CsRb4Br5 (I4/mmm)

The starting structure is a calculated one from the Alexandria database (agm003652330).

We optimised the atoms and lattice with plane-wave HSE06 in our DFT code, keeping the symmetry. We then ran r2SCAN+SOC (our DFT code) on the result. For comparison we relaxed it with r2SCAN (our DFT code) and the machine-learned potential PET-OMat-S.

Computing times, on virtual CPUs of a shared AMD EPYC server
Method | k-points | One run
HSE06 (our DFT code) | 5×5×5 | 38 s on 8 CPUs
HSE06 (VASP) | 3×3×3 | not given
r2SCAN (our DFT code) | 5×5×5 | 60 s on 1 CPU
r2SCAN+SOC (our DFT code) | 5×5×5 | 60 s on 2 CPUs
mBEEF (VASP) | 5×5×5 | not given
PET-OMat-S | n/a | under 1 s on 1 CPU
One run is the wall time to compute the 10-atom cell from scratch, at fixed geometry with those k-points, plus any analysis of its bands, orbitals and charges, which differs between methods. Semilocal runs correct the energies, forces and stresses of HSE06 (VASP) for a coarse k-mesh, and a single run's time leaves them out.

The formation energy's elemental references include the Br2 molecule.

The crystal is tetragonal (I4/mmm). Its primitive cell in extended XYZ format, in Å:
10
Lattice="0 -4.9979 0 -4.9979 0 0 2.4989 -2.4989 -17.6289" pbc="T T T"
Br -2.499 -2.499 0
Br -2.499 -2.499 -13.998
Br 0 -4.998 -3.631
Br -2.499 -2.499 -7.066
Br 0 -4.998 -10.563
Rb -2.499 -2.499 -10.542
Rb 0 -4.998 -7.087
Rb -2.499 -2.499 -3.584
Rb 0 -4.998 -14.045
Cs 0 0 0

Cs has 6 Br at 3.53 to 3.63 Å; Rb has 6 Br at 3.46 to 3.58 Å.

At 0 K, PBEsol in our DFT code finds no imaginary vibration at the zone centre.

Band gap (eV): HSE06 gives 5.35, r2SCAN gives 4.85, r2SCAN+SOC gives 4.63
Formation energy (eV/atom): HSE06 gives −1.935, r2SCAN gives −2.084, PET-OMat-S gives −1.878
Volume per atom (Å³): HSE06 gives 44.03, r2SCAN gives 43.19, PET-OMat-S gives 44.90
Bulk modulus (GPa): PET-OMat-S gives 12
Harmonic-mean electron mass (m_e): r2SCAN gives 0.389, r2SCAN+SOC gives 0.393
Harmonic-mean hole mass (m_e): r2SCAN+SOC gives 1.44
Shear modulus (GPa): PET-OMat-S gives 6

In HSE06 the gap is direct; the valence edge is mainly Br p; the conduction edge is mainly Br s and Rb s.